Relaxed structures: TiIr2Al8

The amount of Pb in TiIr2Al8 was varied, by putting it in place of one Al atom (next to 7 Al, 3 Ir and 1 Ti) in cells of 55, 33 and 22 atoms. In each cell the atoms and the lattice relaxed.

TiIr2Al8 (Immm), relaxed in PBEsol (our DFT code):
{"group": "Immm", "cell": {"a": 3.932, "b": 7.529, "c": 11.342}, "sites": [["Al", "4h", 0, 0.1897, 0.5], ["Al", "4j", 0, 0.5, 0.344], ["Al", "8l", 0, 0.2764, 0.159], ["Ir", "4i", 0, 0, 0.3001], ["Ti", "2a", 0, 0, 0]]}

TiIr2Al8 (Immm), relaxed in BEEF-vdW (VASP):
{"group": "Immm", "cell": {"a": 3.954, "b": 7.595, "c": 11.441}, "sites": [["Al", "4h", 0, 0.1914, 0.5], ["Al", "4j", 0, 0.5, 0.3436], ["Al", "8l", 0, 0.2753, 0.1588], ["Ir", "4i", 0, 0, 0.301], ["Ti", "2a", 0, 0, 0]]}

TiIr2Al8 (Immm), relaxed in HSE06 (our DFT code):
{"group": "Immm", "cell": {"a": 3.919, "b": 7.569, "c": 11.345}, "sites": [["Al", "4h", 0, 0.1875, 0.5], ["Al", "4j", 0, 0.5, 0.343], ["Al", "8l", 0, 0.2756, 0.1593], ["Ir", "4i", 0, 0, 0.3], ["Ti", "2a", 0, 0, 0]]}

Pb substituting for Al (next to 7 Al, 3 Ir and 1 Ti) in TiIr2Al8 (Immm), 2.5% Pb, relaxed in r2SCAN (our DFT code):
55
Lattice="5.9282 -3.7832 5.6938 -5.929 3.7959 5.703 -7.9059 -7.5809 -0.0078" pbc="T T T"
Al -5.933 -7.577 1.791
Al -3.961 -5.491 1.81
Al -3.966 -2.119 1.812
Al 0.009 -2.098 1.807
Al -1.954 -0.084 1.799
Al -7.897 -5.499 1.853
Ir -5.926 -3.792 2.278
Ir -1.98 -3.801 2.262
Ir -3.949 -7.573 3.422
Ir -0.009 -0.006 3.432
Ir -3.955 -0.047 3.465
Al -2.027 -1.746 3.834
Al -9.858 -5.881 3.901
Al -5.928 -5.884 3.885
Al -1.976 -5.876 3.875
Al -7.888 -3.779 3.927
Al -3.954 -3.815 3.909
Al -0.007 -3.793 3.898
Al -5.921 -1.718 3.914
Al 1.97 -1.7 3.886
Al -3.772 -8.975 5.614
Al -0.184 -1.412 5.618
Ti -1.978 -11.343 5.686
Al -0.015 -9.016 5.699
Al -7.902 -6.097 5.713
Al -3.944 -6.098 5.699
Al -0.003 -6.14 5.684
Ti 1.966 -3.859 5.675
Ti -9.889 -3.784 5.698
Ti -5.922 -3.785 5.703
Ti -1.969 -3.771 5.697
Al -7.905 -1.444 5.705
Al -3.936 -1.442 5.712
Al -7.923 1.438 5.703
Al -3.948 1.456 5.694
Pb 1.976 -1.653 7.318
Al -9.898 -5.855 7.517
Al -1.97 -5.87 7.523
Al -5.916 -5.828 7.521
Al -0.024 -3.884 7.51
Al -3.943 -3.776 7.488
Al -7.909 -3.747 7.477
Al -5.925 -1.689 7.51
Al -1.983 -1.703 7.554
Ir -7.97 -7.509 7.984
Ir -3.888 -7.502 7.992
Ir -3.961 0.01 7.977
Ir -5.926 -3.767 9.116
Ir -1.974 -3.784 9.134
Al -7.867 -5.471 9.519
Al -5.927 -7.52 9.606
Al -3.949 -5.456 9.594
Al -3.957 -2.089 9.569
Al -0.022 -2.084 9.605
Al -1.993 0.025 9.618

Pb substituting for Al (next to 7 Al, 3 Ir and 1 Ti) in TiIr2Al8 (Immm), 2.5% Pb, relaxed in PBEsol (our DFT code):
55
Lattice="5.9306 -3.7723 5.6794 -5.9313 3.7854 5.6887 -7.9085 -7.5586 -0.0081" pbc="T T T"
Al -5.934 -7.557 1.774
Al -7.897 -5.476 1.846
Al -3.962 -5.468 1.798
Al -3.968 -2.119 1.801
Al 0.008 -2.098 1.796
Al -1.955 -0.071 1.778
Ir -5.927 -3.781 2.278
Ir -1.981 -3.79 2.262
Ir -3.95 -7.551 3.407
Ir -0.009 -0.006 3.417
Ir -3.957 -0.045 3.45
Al -2.028 -1.733 3.824
Al -9.864 -5.871 3.895
Al -5.93 -5.874 3.882
Al -1.976 -5.866 3.871
Al -7.891 -3.765 3.93
Al -3.955 -3.801 3.911
Al -0.008 -3.78 3.902
Al -5.923 -1.704 3.909
Al 1.971 -1.687 3.889
Al -3.764 -8.94 5.602
Al -0.193 -1.4 5.607
Ti -1.976 -11.309 5.671
Al -0.017 -8.987 5.683
Al -7.904 -6.084 5.697
Al -3.946 -6.084 5.685
Al -0.002 -6.128 5.669
Ti 1.966 -3.853 5.661
Ti -9.893 -3.774 5.683
Ti -5.923 -3.775 5.688
Ti -1.971 -3.758 5.682
Al -7.908 -1.434 5.691
Al -3.936 -1.434 5.698
Al -7.926 1.43 5.688
Al -3.949 1.444 5.682
Pb 1.977 -1.642 7.29
Al -7.913 -3.737 7.444
Al -1.968 -5.859 7.497
Al -9.903 -5.846 7.493
Al -5.917 -5.822 7.496
Al -0.024 -3.861 7.476
Al -3.943 -3.767 7.456
Al -5.927 -1.677 7.484
Al -1.986 -1.691 7.534
Ir -7.973 -7.489 7.968
Ir -3.889 -7.482 7.977
Ir -3.963 0.009 7.964
Ir -5.928 -3.756 9.086
Ir -1.974 -3.774 9.106
Al -7.867 -5.449 9.497
Al -5.928 -7.511 9.593
Al -3.951 -5.434 9.576
Al -3.959 -2.091 9.551
Al -0.02 -2.084 9.586
Al -1.994 0.027 9.609

Pb substituting for Al (next to 7 Al, 3 Ir and 1 Ti) in TiIr2Al8 (Immm), 2.5% Pb, relaxed in BEEF-vdW (VASP):
55
Lattice="5.9663 -3.808 5.7285 -5.9671 3.823 5.7391 -7.9562 -7.632 -0.0094" pbc="T T T"
Al -5.971 -7.63 1.793
Al -3.986 -5.529 1.811
Al -3.993 -2.133 1.815
Al 0.008 -2.111 1.809
Al -1.967 -0.076 1.798
Al -7.945 -5.538 1.862
Ir -5.963 -3.82 2.289
Ir -1.993 -3.829 2.271
Ir -3.973 -7.623 3.444
Ir -3.982 -0.048 3.492
Ir -0.009 -0.007 3.456
Al -9.922 -5.918 3.931
Al -5.966 -5.925 3.919
Al -1.988 -5.915 3.906
Al -3.98 -3.842 3.94
Al -0.009 -3.819 3.93
Al -2.045 -1.761 3.852
Al -5.959 -1.73 3.945
Al 1.982 -1.712 3.926
Al -7.934 -3.802 3.963
Al -3.772 -9.037 5.643
Al -0.21 -1.428 5.648
Ti -1.989 -11.417 5.719
Al -0.016 -9.083 5.733
Al -0.002 -6.175 5.718
Al -7.954 -6.129 5.748
Al -3.965 -6.13 5.735
Ti 1.975 -3.897 5.708
Ti -9.951 -3.808 5.733
Ti -5.957 -3.811 5.738
Ti -1.984 -3.795 5.731
Al -7.956 -1.459 5.74
Al -3.959 -1.46 5.748
Al -7.976 1.457 5.738
Al -3.973 1.472 5.73
Pb 1.988 -1.652 7.341
Al -0.024 -3.902 7.546
Al -7.957 -3.77 7.512
Al -3.967 -3.801 7.526
Al -5.962 -1.7 7.546
Al -9.965 -5.89 7.557
Al -5.951 -5.871 7.558
Al -1.977 -5.905 7.562
Al -1.998 -1.715 7.601
Ir -8.03 -7.554 8.032
Ir -3.903 -7.547 8.043
Ir -3.988 0.011 8.024
Ir -5.963 -3.791 9.173
Ir -1.986 -3.808 9.194
Al -7.91 -5.507 9.577
Al -3.983 -2.103 9.635
Al -5.964 -7.572 9.676
Al -3.974 -5.491 9.662
Al -0.021 -2.094 9.673
Al -2.009 0.029 9.692

Pb substituting for Al (next to 7 Al, 3 Ir and 1 Ti) in TiIr2Al8 (Immm), 2.5% Pb, relaxed in HSE06 (our DFT code):
55
Lattice="5.9181 -3.7864 5.6779 -5.9191 3.7991 5.6873 -7.8938 -7.5892 -0.0077" pbc="T T T"
Al -5.924 -7.588 1.782
Al -7.879 -5.505 1.845
Al -3.953 -5.495 1.799
Al -3.961 -2.123 1.801
Al 0.007 -2.102 1.797
Al -1.951 -0.072 1.787
Ir -5.915 -3.798 2.28
Ir -1.977 -3.805 2.267
Ir -3.943 -7.583 3.403
Ir -3.95 -0.043 3.443
Ir -0.01 -0.006 3.414
Al -2.026 -1.744 3.822
Al -9.844 -5.891 3.897
Al -5.918 -5.894 3.877
Al -1.973 -5.886 3.869
Al -7.876 -3.782 3.917
Al -3.948 -3.816 3.901
Al -0.008 -3.794 3.896
Al -5.911 -1.716 3.904
Al 1.967 -1.697 3.885
Al -3.756 -8.959 5.602
Al -0.196 -1.387 5.608
Ti -1.974 -11.354 5.671
Al -0.016 -9.008 5.681
Al -0.004 -6.169 5.669
Al -7.887 -6.12 5.696
Al -3.941 -6.12 5.682
Ti 1.963 -3.864 5.662
Ti -9.871 -3.791 5.683
Ti -5.913 -3.79 5.686
Ti -1.97 -3.771 5.681
Al -7.891 -1.429 5.689
Al -3.929 -1.424 5.696
Al -7.912 1.417 5.688
Al -3.941 1.435 5.681
Pb 1.972 -1.649 7.293
Al -9.881 -5.867 7.492
Al -1.969 -5.88 7.495
Al -5.905 -5.841 7.496
Al -0.026 -3.875 7.481
Al -7.895 -3.753 7.453
Al -3.937 -3.78 7.464
Al -5.915 -1.688 7.486
Al -1.985 -1.703 7.534
Ir -7.956 -7.522 7.968
Ir -3.885 -7.515 7.973
Ir -3.956 0.01 7.965
Ir -5.916 -3.773 9.082
Ir -1.971 -3.789 9.099
Al -7.852 -5.48 9.493
Al -3.953 -2.094 9.548
Al -5.917 -7.541 9.585
Al -3.943 -5.464 9.57
Al -0.022 -2.089 9.585
Al -1.99 0.027 9.598

Pb substituting for Al (next to 7 Al, 3 Ir and 1 Ti) in TiIr2Al8 (Immm), 4.17% Pb, relaxed in r2SCAN (our DFT code):
33
Lattice="0 7.5967 0.0155 5.9584 3.7866 -5.6961 -5.9584 3.7866 -5.6961" pbc="T T T"
Ti -0.001 7.588 -11.387
Al 0.021 13.079 -9.557
Al 0.012 9.663 -9.531
Ir -1.922 11.436 -9.086
Ir 1.986 11.377 -9.097
Ir -0.004 7.572 -7.954
Al -2.033 5.861 -7.534
Al 1.986 5.876 -7.503
Al -1.96 9.278 -7.475
Al 1.986 9.265 -7.506
Al -3.972 11.399 -7.455
Al 0.013 11.386 -7.46
Al 3.959 11.386 -7.46
Al -0.178 6.164 -5.763
Al 4.151 6.164 -5.763
Ti -1.985 3.802 -5.691
Al -3.972 6.144 -5.666
Al -3.972 9.038 -5.69
Al 0.007 9.05 -5.676
Al 3.965 9.05 -5.676
Ti 1.986 11.314 -5.698
Pb 1.986 5.93 -4.071
Al -0.03 3.719 -3.891
Al 4.003 3.719 -3.891
Al -3.972 3.79 -3.898
Al -2.008 9.293 -3.861
Al 1.986 9.31 -3.855
Al -1.998 5.876 -3.835
Ir -0.064 7.649 -3.39
Ir -1.983 3.785 -2.258
Ir 1.986 3.763 -2.228
Al 0.047 2.075 -1.837
Al -0.026 5.491 -1.779

Pb substituting for Al (next to 7 Al, 3 Ir and 1 Ti) in TiIr2Al8 (Immm), 4.17% Pb, relaxed in PBEsol (our DFT code):
33
Lattice="0 7.5779 0.0153 5.9587 3.7773 -5.6816 -5.9587 3.7773 -5.6816" pbc="T T T"
Ti 0 7.57 -11.359
Al 0.016 9.645 -9.507
Al 0.021 13.041 -9.538
Ir 1.986 11.349 -9.066
Ir -1.922 11.404 -9.059
Ir -0.004 7.552 -7.94
Al -2.035 5.852 -7.515
Al 1.986 5.869 -7.471
Al -1.963 9.248 -7.452
Al 1.986 9.234 -7.481
Al -3.972 11.36 -7.427
Al 0.013 11.362 -7.427
Al 3.96 11.362 -7.427
Ti -1.987 3.793 -5.677
Al -3.972 6.131 -5.652
Al -0.189 6.16 -5.744
Al 4.161 6.16 -5.744
Al -3.972 9.005 -5.673
Al 0.009 9.024 -5.662
Al 3.964 9.024 -5.662
Ti 1.986 11.279 -5.682
Pb 1.986 5.92 -4.071
Al -0.03 3.722 -3.896
Al 4.002 3.722 -3.896
Al -3.972 3.776 -3.899
Al -2.007 9.264 -3.857
Al 1.986 9.277 -3.85
Al -2.002 5.868 -3.826
Ir -0.065 7.627 -3.377
Ir -1.983 3.775 -2.258
Ir 1.986 3.755 -2.23
Al 0.049 2.075 -1.833
Al -0.024 5.471 -1.77

Pb substituting for Al (next to 7 Al, 3 Ir and 1 Ti) in TiIr2Al8 (Immm), 4.17% Pb, relaxed in BEEF-vdW (VASP):
33
Lattice="0 7.6499 0.0183 5.9972 3.8111 -5.7322 -5.9972 3.8111 -5.7322" pbc="T T T"
Ti 0.001 7.639 -11.459
Al 0.015 9.725 -9.591
Al 0.025 13.171 -9.621
Ir 1.999 11.453 -9.154
Ir -1.925 11.515 -9.142
Ir -0.003 7.621 -8.001
Al -2.052 5.898 -7.584
Al 1.999 5.912 -7.534
Al -1.973 9.341 -7.513
Al 1.999 9.324 -7.543
Al -3.998 11.47 -7.49
Al 0.015 11.463 -7.492
Al 3.983 11.463 -7.492
Al -0.205 6.202 -5.803
Al 4.203 6.202 -5.803
Ti -2 3.828 -5.727
Al -3.998 6.175 -5.7
Al -3.998 9.103 -5.724
Al 0.008 9.118 -5.709
Al 3.991 9.118 -5.709
Ti 1.999 11.376 -5.731
Pb 1.999 5.979 -4.12
Al -3.998 3.814 -3.929
Al -0.031 3.753 -3.926
Al 4.029 3.753 -3.926
Al -2.014 5.914 -3.859
Al -2.024 9.36 -3.889
Al 1.999 9.369 -3.883
Ir -0.074 7.704 -3.41
Ir -1.996 3.81 -2.269
Ir 1.999 3.788 -2.237
Al 0.053 2.087 -1.851
Al -0.026 5.53 -1.781

Pb substituting for Al (next to 7 Al, 3 Ir and 1 Ti) in TiIr2Al8 (Immm), 4.17% Pb, relaxed in HSE06 (our DFT code):
33
Lattice="0 7.6024 0.0151 5.9479 3.7897 -5.6808 -5.9479 3.7897 -5.6808" pbc="T T T"
Ti 0 7.596 -11.356
Al 0.017 9.672 -9.505
Al 0.019 13.086 -9.537
Ir -1.921 11.439 -9.057
Ir 1.983 11.387 -9.064
Ir -0.005 7.577 -7.94
Al -2.032 5.865 -7.517
Al 1.983 5.885 -7.473
Al 1.983 9.27 -7.482
Al -1.958 9.282 -7.449
Al -3.965 11.398 -7.432
Al 0.012 11.399 -7.434
Al 3.953 11.399 -7.434
Ti -1.983 3.806 -5.676
Al -3.965 6.164 -5.653
Al -0.191 6.192 -5.743
Al 4.156 6.192 -5.743
Al -3.965 9.022 -5.672
Al 0.01 9.043 -5.661
Al 3.955 9.043 -5.661
Ti 1.983 11.319 -5.68
Pb 1.983 5.939 -4.065
Al -0.03 3.735 -3.887
Al 3.995 3.735 -3.887
Al -3.965 3.788 -3.89
Al -2.001 9.296 -3.856
Al 1.983 9.311 -3.851
Al -2 5.882 -3.824
Ir -0.062 7.649 -3.376
Ir -1.978 3.787 -2.26
Ir 1.983 3.767 -2.236
Al 0.049 2.075 -1.836
Al -0.025 5.492 -1.768

Pb substituting for Al (next to 7 Al, 3 Ir and 1 Ti) in TiIr2Al8 (Immm), 6.25% Pb, relaxed in r2SCAN (our DFT code):
22
Lattice="1.9955 3.7946 -5.7012 1.9963 -3.8284 -5.7232 -7.9842 0.0009 -0.0002" pbc="T T T"
Al -2.024 -0.124 -9.599
Al 2.026 -0.068 -9.629
Ir 0.008 -0.065 -7.951
Ir -4 -0.035 -7.973
Al 2.001 -1.762 -7.632
Al -2.002 -1.729 -7.486
Al -2.013 1.656 -7.512
Al 2.012 1.673 -7.492
Al -4.198 -1.437 -5.775
Al 0.207 -1.428 -5.774
Ti -5.985 -3.79 -5.717
Al -3.983 1.452 -5.691
Al -0.011 1.457 -5.712
Ti -1.998 3.713 -5.713
Pb -2.005 -1.675 -4.102
Al -5.985 1.692 -3.884
Al -2.001 1.716 -3.866
Al -5.983 -1.735 -3.813
Ir 0.057 0.038 -3.417
Ir -4.047 0.06 -3.389
Al -5.99 0.005 -1.766
Al -1.995 0.025 -1.777

Pb substituting for Al (next to 7 Al, 3 Ir and 1 Ti) in TiIr2Al8 (Immm), 6.25% Pb, relaxed in PBEsol (our DFT code):
22
Lattice="1.9949 3.7855 -5.6854 1.9963 -3.8194 -5.7073 -7.9838 0.0015 -0.0004" pbc="T T T"
Al -2.023 -0.116 -9.586
Al 2.024 -0.055 -9.617
Ir -4 -0.036 -7.957
Ir 0.009 -0.065 -7.937
Al 2.001 -1.754 -7.616
Al -2.002 -1.717 -7.454
Al -2.009 1.645 -7.491
Al 2.008 1.661 -7.463
Al -4.211 -1.422 -5.754
Al 0.219 -1.417 -5.755
Ti -5.984 -3.777 -5.702
Al -3.976 1.444 -5.677
Al -0.018 1.446 -5.693
Ti -1.999 3.695 -5.697
Pb -2.005 -1.666 -4.102
Al -5.984 1.683 -3.883
Al -2.003 1.702 -3.857
Al -5.983 -1.726 -3.797
Ir 0.058 0.033 -3.403
Ir -4.047 0.058 -3.374
Al -1.994 0.015 -1.762
Al -5.99 0.013 -1.747

Pb substituting for Al (next to 7 Al, 3 Ir and 1 Ti) in TiIr2Al8 (Immm), 6.25% Pb, relaxed in BEEF-vdW (VASP):
22
Lattice="2.0085 3.8203 -5.7375 2.01 -3.86 -5.7632 -8.0388 0.0016 -0.0005" pbc="T T T"
Al -2.037 -0.128 -9.669
Al 2.038 -0.062 -9.706
Ir 0.01 -0.073 -8.002
Ir -4.029 -0.041 -8.023
Al 2.015 -1.784 -7.698
Al -2.024 1.662 -7.557
Al -2.017 -1.745 -7.518
Al 2.022 1.682 -7.53
Ti -6.024 -3.817 -5.758
Al -4.258 -1.451 -5.816
Al 0.239 -1.444 -5.815
Ti -2.014 3.719 -5.75
Al -4.006 1.467 -5.728
Al -0.016 1.471 -5.748
Pb -2.022 -1.68 -4.156
Al -6.026 1.709 -3.921
Al -2.016 1.721 -3.895
Al -6.022 -1.754 -3.831
Ir 0.068 0.035 -3.443
Ir -4.083 0.065 -3.408
Al -6.032 0.009 -1.762
Al -2.007 0.022 -1.778

Pb substituting for Al (next to 7 Al, 3 Ir and 1 Ti) in TiIr2Al8 (Immm), 6.25% Pb, relaxed in HSE06 (our DFT code):
22
Lattice="1.9931 3.7952 -5.6826 1.9936 -3.8294 -5.705 -7.9734 0.0005 0" pbc="T T T"
Al -2.022 -0.114 -9.576
Al 2.024 -0.057 -9.604
Ir -3.993 -0.037 -7.957
Ir 0.008 -0.064 -7.938
Al 1.999 -1.764 -7.613
Al -2 -1.727 -7.457
Al -2.007 1.654 -7.485
Al 2.007 1.665 -7.457
Al -4.203 -1.418 -5.753
Al 0.218 -1.408 -5.754
Ti -5.977 -3.786 -5.699
Al -3.97 1.435 -5.672
Al -0.018 1.44 -5.69
Ti -1.996 3.709 -5.691
Pb -2.002 -1.671 -4.093
Al -5.975 1.683 -3.881
Al -2.001 1.712 -3.856
Al -5.976 -1.735 -3.798
Ir 0.053 0.032 -3.398
Ir -4.037 0.055 -3.373
Al -5.981 0.008 -1.756
Al -1.993 0.018 -1.763
